Hexagonal Cu5In3 from first principles

Cu5In3 was derived from Cu5Al3 (P-6m2; itself made from IrAl3 by substitution) by replacing Al by Co, then replacing Co by In.

How was it computed?
VASP relaxed the cell in PBE, with PBE PAW potentials (Cu, In_d), a 500 eV cutoff, Gaussian smearing of 0.1 eV. A copy was also relaxed with the machine-learned potential SevenNet-0 and PBEsol (our DFT code).

Computing times, on virtual CPUs of a shared Intel Xeon (Granite Rapids) server
Method | k-points | One run
PBE (VASP) | 10×10×5 | not given
PBEsol (our DFT code) | 10×10×5 | 39 s on 1 CPU
SevenNet-0 | n/a | under 1 s on 1 CPU
One run is the wall time to compute the 8-atom cell from scratch, at fixed geometry with those k-points, plus any analysis of its bands, orbitals and charges, which differs between methods.

The density of states is a broadened average over interpolated bands, and can be 20% or more from the value at the Fermi level itself.

What does the calculation predict?
Method | Formation energy (eV/atom) | Volume per atom (Å³) | Bulk modulus (GPa) | Density of states at E_F (states/eV per atom)
PBE | 0.070 | 16.65 | n/a | 0.24
SevenNet-0 | 0.072 | 16.38 | 97 | n/a
PBEsol | 0.062 | 15.68 | n/a | 0.23

It has no band gap in PBE, and the states at the Fermi level are mainly Cu d and In p.

What is known of its stability?
At 0 K, SevenNet-0 finds a vibration that is very soft or unstable. In PBE it is unstable against its elements.

Where are the atoms?
The crystal is hexagonal (P-6m2). Its primitive cell in fractional coordinates:
a, b, c = 4.351, 4.351, 8.127 Å; α, β, γ = 90°, 90°, 120°
In 0 0 0.5
In 0.6667 0.3333 0.821
In 0.6667 0.3333 0.179
Cu 0 0 0
Cu 0.3333 0.6667 0.3374
Cu 0.3333 0.6667 0.6626
Cu 0.3333 0.6667 0
Cu 0.6667 0.3333 0.5